Computed properties of Pt2ZrTiS4Se4 (C2/m)

Pt2ZrTiS4Se4 was modelled from HfZrS2Se2 (P2/m; itself made from HfSe2 by substitution) by replacing 50% of the Zr by Ti in an ordered pattern, then replacing Hf by Pt.

Method
r2SCAN+D3(BJ): meta-GGA DFT (our DFT code), gave the structure
HSE06+D3(BJ): hybrid DFT (our DFT code), relaxed for itself

Computing times, on virtual CPUs of a shared AMD EPYC server
Method | k-points | One run
r2SCAN+D3(BJ) (our DFT code) | 5×5×5 | 2.4 min on 1 CPU
r2SCAN+D3(BJ) (VASP) | 5×5×5 | not given
HISS (our DFT code) | 3×3×3 | 64 s on 2 CPUs
HSE06+D3(BJ) (our DFT code) | 5×5×5 | 70 s on 6 CPUs
One run is the wall time to compute the 12-atom cell from scratch, at fixed geometry with those k-points, plus any analysis of its bands, orbitals and charges, which differs between methods.

A machine-learned potential finds that this structure, once disturbed, distorts and gains at least 18 meV per atom. Spin-orbit coupling is left out of the properties listed below, though the crystal holds Pt. The formation energy's elemental references include the S8 molecule. HSE06+D3(BJ) (our DFT code): In tests on layered crystals, this functional made a layer's own lattice about 1% too small, and put the layers about 3% too close.

Properties
Property | r2SCAN+D3(BJ) | HSE06+D3(BJ)
Band gap (eV) | 0.33 | 0.61
Formation energy (eV/atom) | −0.926 | −0.932
Volume per atom (Å³) | 21.05 | 19.63
Harmonic-mean electron mass (m_e) | 0.482 | n/a

In r2SCAN+D3(BJ) the gap is indirect; the conduction edge is mainly Ti d and Pt d. The hybrid HISS in our DFT code disagrees on the band gap, giving 1.06 eV. BEEF-vdW in the program VASP disagrees on the volume per atom, giving 23.32 Å³. r2SCAN+D3(BJ)-ATM in our DFT code has no result, as its electronic state failed the program's own checks.

Stability
At 0 K, r2SCAN+D3(BJ) finds it unstable, with imaginary vibration at the zone centre (down to 155i cm⁻¹).

Structure
The crystal is monoclinic (C2/m). Its primitive cell in fractional coordinates:
a, b, c = 6.87, 6.87, 6.987 Å; α, β, γ = 105.01°, 106.63°, 116.47°
S 0.5614 0.7946 0.356
S 0.0603 0.2806 0.341
S 0.4386 0.2054 0.644
S 0.9397 0.7194 0.659
Se 0.0171 0.292 0.8277
Se 0.5357 0.8106 0.8277
Se 0.4643 0.1894 0.1723
Se 0.9829 0.708 0.1723
Ti 0 0 0
Zr 0.5 0.5 0
Pt 0 0 0.5
Pt 0.5 0.5 0.5